Relaxed structures from a DFT study of Fe on Mg's site in MgO (Fm-3m)

They can include metastable forms and reference structures, such as a clean host or a free molecule. Learned potentials proposed many of the starting structures, and made any amorphous part.

A periodic cell (FeMg38O39, charge +4, net moment 2 μB), relaxed in HSE06:
78
Lattice="-6.306 4.204 6.306 -6.306 -6.306 4.204 6.306 4.204 6.306" pbc="T T T"
O 0.002 -0.003 1.87
O -2.09 -2.092 2.085
Mg -2.131 0.001 2.127
Mg -4.174 -4.17 4.205
O -4.225 -2.11 4.199
Mg -2.11 -2.102 4.195
Mg -4.201 0.01 4.208
O -2.08 -0.005 4.188
O -4.215 2.116 4.212
Mg -2.104 2.096 4.199
O 0.001 2.072 4.196
Mg 2.11 2.099 4.195
Mg 0.006 0.002 4.286
Mg -6.301 -4.181 6.333
O -4.215 -4.221 6.287
O -6.305 -2.136 6.28
Mg -4.197 -2.113 6.302
O -2.082 -2.103 6.308
Mg -6.3 -0.094 6.306
O -4.224 0.005 6.299
Mg -2.113 -0.003 6.313
O 0.002 -0.024 6.333
Mg -4.17 2.064 6.307
O -2.112 2.12 6.302
Mg -0.004 2.095 6.314
O 2.113 2.119 6.308
O -6.306 2.325 6.303
Mg -2.017 4.2 6.311
O 4.425 4.201 6.303
O -8.418 -2.108 8.425
Mg -6.296 -2.114 8.396
O -4.196 -2.11 8.423
Mg -2.14 -2.102 8.371
Mg -8.403 -0.003 8.401
O -6.305 0.003 8.376
Mg -4.195 -0.003 8.4
O -2.088 -0.014 8.414
Mg -0.008 0.034 8.382
Mg -6.297 2.065 8.424
O -4.214 2.114 8.389
Mg -2.106 2.1 8.406
O 0.002 2.096 8.431
Mg 2.101 2.103 8.408
Mg -4.166 4.202 8.44
O -2.109 4.208 8.386
Mg -0.005 4.212 8.413
O 2.111 4.206 8.384
O -10.731 -2.102 10.505
O -6.304 -2.104 10.505
Mg -4.284 -2.1 10.5
O 0.001 -0.226 10.506
O -8.418 -0.021 10.5
Mg -6.301 0.002 10.495
O -4.194 -0.02 10.503
Mg -2.135 0.032 10.499
O -6.306 2.12 10.472
Mg -4.192 2.102 10.489
O -2.079 2.091 10.508
Mg -0.001 2.19 10.501
O -4.221 4.201 10.501
Mg -2.106 4.21 10.506
O 0.001 4.235 10.528
O -2.088 6.318 10.52
Mg -0.002 6.279 10.477
Mg -6.311 2.095 12.518
Mg -8.413 -0.001 12.612
O -6.305 0.026 12.614
Mg -4.2 0 12.605
O -2.088 -0.016 12.594
O -4.223 2.101 12.617
Mg -2.103 2.089 12.598
Mg -4.194 4.198 12.613
O -2.078 4.211 12.61
Mg -2.131 6.272 12.603
Mg -4.178 2.098 14.681
O -4.212 4.19 14.724
O -6.307 2.102 14.928
Fe -6.306 2.1 16.806
